CdHg3S3Te (R3m)

This crystal was modelled from CdHg3Se3Te (R3m; itself made from HgSe by substitution) by replacing Se by S.

Our DFT code relaxed the cell in r2SCAN, with our DFT code's soft PAW datasets, plane waves to 500 eV, Gaussian smearing of 0.02 eV. A copy was also relaxed with the hybrid HSE06 (VASP), PBEsol (our DFT code) and the hybrid HSE12+SOC (our DFT code).

Computing times, on virtual CPUs of a shared AMD EPYC server
Method | k-points | One run
r2SCAN (our DFT code) | 5×5×5 | 56 s on 1 CPU
r2SCAN (VASP) | 5×5×5 | not given
PBEsol (our DFT code) | 5×5×5 | 29 s on 1 CPU
r2SCAN+SOC (our DFT code) | 5×5×5 | 83 s on 2 CPUs
HSE06 (VASP) | 3×3×3 | not given
HSE12+SOC (our DFT code) | 3×3×3 | 5.5 min on 8 CPUs
One run is the wall time to compute the 8-atom cell from scratch, at fixed geometry with those k-points, plus any analysis of its bands, orbitals and charges, which differs between methods. Semilocal runs correct the energies, forces and stresses of HSE06 (VASP) and HSE12+SOC (our DFT code) for a coarse k-mesh, and a single run's time leaves them out.

The formation energy's elemental references include the S8 molecule. HSE12 is a refit of the screened hybrid HSE06, with more exact exchange. The HSE06 k-mesh is coarse, which can put its gap about 0.1 eV off.

The crystal is trigonal (R3m). Its primitive cell in POSCAR format:
CdHg3S3Te
1.0
4.2909 2.4773 3.5246
-4.2909 2.4773 3.5246
0 -4.9547 3.5246
S Cd Te Hg
3 1 1 3
Direct
0.2486 0.2486 0.7484
0.2486 0.7484 0.2486
0.7484 0.2486 0.2486
0.0215 0.0215 0.0215
0.7567 0.7567 0.7567
0.4859 0.4859 0.0043
0.0043 0.4859 0.4859
0.4859 0.0043 0.4859

Cd has 3 S at 2.56 and 1 Te at 2.80 Å; Hg has 3 S at 2.58 to 2.61 and 1 Te at 2.77 Å.

Property | r2SCAN | HSE06 | PBEsol | HSE12+SOC
Band gap (eV) | 0.00 | 0.50 | 0.00 | 0.67
Formation energy (eV/atom) | −0.327 | −0.319 | −0.257 | n/a
Volume per atom (Å³) | 28.10 | 28.13 | 27.33 | 27.65
Bulk modulus (GPa) | n/a | n/a | 54 | n/a
Harmonic-mean electron mass (m_e) | n/a | 0.051 | n/a | 0.069
Harmonic-mean hole mass (m_e) | n/a | 0.14 | n/a | 0.16
Shear modulus (GPa) | n/a | n/a | 14 | n/a

It has no band gap in r2SCAN.

At 0 K, r2SCAN finds a vibration that is very soft or unstable, though PBEsol finds no imaginary vibration at the zone centre.